Relaxed structures: SnGeSi10

One point defect at a time was put into SnGeSi10: Si vacancy (site 1 of 10); Si vacancy (site 2 of 10). The perfect cell has 36 atoms. Its lattice was held, and the atoms relaxed.

A neutral Si vacancy (site 1 of 10) in SnGeSi10 (Cm), 36-atom cell, relaxed in r2SCAN (VASP):
35
Lattice="7.2834 -5.8594 -0.0069 7.2834 5.8594 -0.0069 -2.5855 0 9.0053" pbc="T T T"
Si 10.764 1.933 0.85
Si 10.798 -1.953 0.893
Si 3.48 0.02 0.857
Si 7.436 -3.894 1.181
Si 7.436 -0.012 1.181
Si 7.434 3.906 1.258
Si 8.648 -1.953 1.858
Si 1.333 0.009 1.874
Si 8.617 1.944 1.867
Si 5.312 -3.878 2.304
Si 5.312 -0.029 2.304
Si 5.347 3.906 2.363
Si 12.381 0.034 3.628
Si 5.098 1.92 3.635
Si 5.112 -1.953 3.664
Si 9.023 -1.953 4.197
Si 1.683 -0.003 4.247
Si 8.966 1.957 4.24
Si 2.962 -1.953 4.741
Si 10.279 0.002 4.769
Si 2.995 1.951 4.776
Si 6.867 -1.953 5.243
Si -0.498 -0.015 5.288
Si 6.785 1.968 5.281
Si 6.65 -3.883 6.584
Si 6.65 -0.023 6.584
Si 6.172 3.906 6.588
Ge 3.306 -1.953 7.119
Ge 10.976 -0.177 7.109
Ge 3.693 2.13 7.116
Si 4.62 -3.906 7.809
Si 4.62 0 7.809
Sn 0.897 -1.953 8.265
Sn 8.592 -0.042 8.275
Sn 1.309 1.995 8.282

A neutral Si vacancy (site 1 of 10) in SnGeSi10 (Cm), 36-atom cell, relaxed in PBEsol (VASP):
35
Lattice="7.2677 -5.8547 -0.0063 7.2677 5.8547 -0.0063 -2.5791 0 8.9894" pbc="T T T"
Si 10.773 -1.952 0.9
Si 3.46 0.033 0.862
Si 10.728 1.919 0.856
Si 7.396 3.903 1.119
Si 7.421 -3.893 1.181
Si 7.421 -0.01 1.181
Si 8.625 -1.952 1.865
Si 1.308 -0.007 1.873
Si 8.576 1.959 1.866
Si 5.301 -3.874 2.299
Si 5.301 -0.029 2.299
Si 5.355 3.903 2.342
Si 12.355 0.028 3.62
Si 5.087 1.924 3.626
Si 5.098 -1.952 3.66
Si 9.013 -1.952 4.202
Si 1.679 -0.001 4.247
Si 8.946 1.952 4.24
Si 2.952 -1.952 4.731
Si 10.263 -0.001 4.783
Si 2.995 1.953 4.789
Si 6.854 -1.952 5.234
Si -0.5 -0.028 5.288
Si 6.768 1.98 5.282
Si 6.637 -3.883 6.575
Si 6.637 -0.02 6.575
Si 6.083 3.903 6.608
Ge 3.29 -1.952 7.109
Ge 11.023 -0.246 7.124
Ge 3.756 2.197 7.13
Si 4.602 -3.908 7.8
Si 4.602 0.005 7.8
Sn 0.869 -1.952 8.242
Sn 8.605 -0.048 8.238
Sn 1.337 1.999 8.245

A neutral Si vacancy (site 2 of 10) in SnGeSi10 (Cm), 36-atom cell, relaxed in r2SCAN (VASP):
35
Lattice="7.2834 -5.8594 -0.0069 7.2834 5.8594 -0.0069 -2.5855 0 9.0053" pbc="T T T"
Si 10.808 -1.394 0.867
Si 3.528 0 0.906
Si 10.808 1.394 0.867
Si 7.481 -3.918 1.185
Si 7.481 3.918 1.185
Si 7.416 0 1.316
Si 8.698 -1.933 1.86
Si 1.393 0 1.904
Si 8.698 1.933 1.86
Si 5.362 -3.968 2.349
Si 5.362 3.968 2.349
Si 5.319 0 2.402
Si 5.164 -1.968 3.693
Si 5.164 1.968 3.693
Si 12.52 0 3.764
Si 9.082 -1.993 4.188
Si 1.787 0 4.247
Si 9.082 1.993 4.188
Si 10.317 0 4.731
Si 3.058 -1.943 4.801
Si 3.058 1.943 4.801
Si 6.957 -2.058 5.267
Si 6.957 2.058 5.267
Si -0.317 0 5.385
Si 6.618 -3.933 6.65
Si 6.618 3.933 6.65
Sn 7.198 0 6.909
Ge 10.351 0 7.142
Ge 3.489 -1.934 7.185
Ge 3.489 1.934 7.185
Si 4.529 -3.985 7.817
Si 4.529 3.985 7.817
Si 4.701 0 7.968
Sn 1.175 -2.175 8.44
Sn 1.175 2.175 8.44

A neutral Si vacancy (site 2 of 10) in SnGeSi10 (Cm), 36-atom cell, relaxed in PBEsol (VASP):
35
Lattice="7.2677 -5.8547 -0.0063 7.2677 5.8547 -0.0063 -2.5791 0 8.9894" pbc="T T T"
Si 10.789 -1.36 0.818
Si 10.789 1.36 0.818
Si 3.523 0 0.898
Si 7.468 -3.909 1.182
Si 7.468 3.909 1.182
Si 7.402 0 1.318
Si 8.694 -1.93 1.847
Si 8.694 1.93 1.847
Si 1.387 0 1.895
Si 5.342 -3.96 2.331
Si 5.342 3.96 2.331
Si 5.305 0 2.404
Si 5.156 -1.969 3.688
Si 5.156 1.969 3.688
Si 12.485 0 3.755
Si 9.06 -1.985 4.185
Si 1.785 0 4.234
Si 9.06 1.985 4.185
Si 10.29 0 4.741
Si 3.047 -1.944 4.789
Si 3.047 1.944 4.789
Si 6.938 -2.038 5.278
Si 6.938 2.038 5.278
Si -0.31 0 5.372
Si 6.603 -3.928 6.64
Si 6.603 3.928 6.64
Sn 7.21 0 6.972
Ge 3.488 -1.933 7.166
Ge 10.292 0 7.173
Ge 3.488 1.933 7.166
Si 4.516 -3.991 7.804
Si 4.516 3.991 7.804
Si 4.688 0 7.956
Sn 1.181 -2.173 8.427
Sn 1.181 2.173 8.427
